Magnetic moments of Ta4Pt3Ni9 (P-6m2)

The starting structure is that of Ta4Rh3Pd9 (P-6m2), with Pd replaced by Ni, and Rh replaced by Pt.

VASP relaxed the atoms and the lattice in PBE, with PBE PAW potentials (Ni_pv, Ta_pv, Pt), a 520 eV cutoff, Gaussian smearing of 0.1 eV and 6×6×3 k-points along the computed cell's own vectors. The spins are collinear and spin–orbit coupling is left out, so no moment has an orbital part. An atom's moment is the part within a sphere round it, so the atoms' moments needn't add up to the cell's.

Computing times, on virtual CPUs of a shared Intel Xeon server
Method | k-points | Work | Runs | Total CPU time
PBE (VASP) | 6×6×3 | 1 cell of 16 atoms, relaxed | 5 | 2.9 h
A total includes any relaxation, mostly from another method's geometry, and further runs for band edges, spin states, other properties or references, whose cells and meshes can differ.

The PBE formation energy is against the pure elements, each relaxed by the same method, and has no fitted corrections. In a test on known compounds, such values lay typically 0.05 eV per atom from measured enthalpies, and over 0.18 in one case of ten. It doesn't show whether the crystal is stable against other compounds.

The crystal is hexagonal (P-6m2). Its 16-atom cell in extended XYZ format, in Å:
16
Lattice="5.3882 0 0 -2.6941 4.6663 0 0 0 8.514" pbc="T T T"
Ni 1.235 2.398 0
Ni 0 4.537 0
Ni -1.235 2.398 0
Ni 1.312 3.868 6.46
Ni -1.312 3.868 6.46
Ni 0 1.596 6.46
Ni 1.312 3.868 2.054
Ni -1.312 3.868 2.054
Ni 0 1.596 2.054
Ta 0 3.111 4.257
Ta 0 0 0
Ta 2.694 1.555 6.569
Ta 2.694 1.555 1.945
Pt 4.057 0.769 4.257
Pt 2.694 3.129 4.257
Pt 1.331 0.769 4.257

Spin moments in μB, in the same order of atoms:
PBE: 0.00 0.00 0.00 0.00 0.00 0.00 0.00 0.00 0.00 0.00 0.00 0.00 0.00 0.00 0.00 0.00

Net spin moment of the 16-atom cell: PBE gives 0.00 μB
Formation energy: PBE gives −0.358 eV/atom
Volume: PBE gives 13.38 Å³ per atom

In PBE the state given has no atom with a moment of 0.1 μB or more, and no gap or one of under 0.1 eV. Its spins started with sizes of 1.5 μB on Ni. The crystal was first relaxed from a start with parallel spins, and two other patterns of signs were then tried at that geometry. Both ended with much the same moments as the first. An order that wasn't tried may lie lower. The relaxation kept the symmetry of the atoms and their starting spins. Any distortions of under 0.02 Å were then averaged out.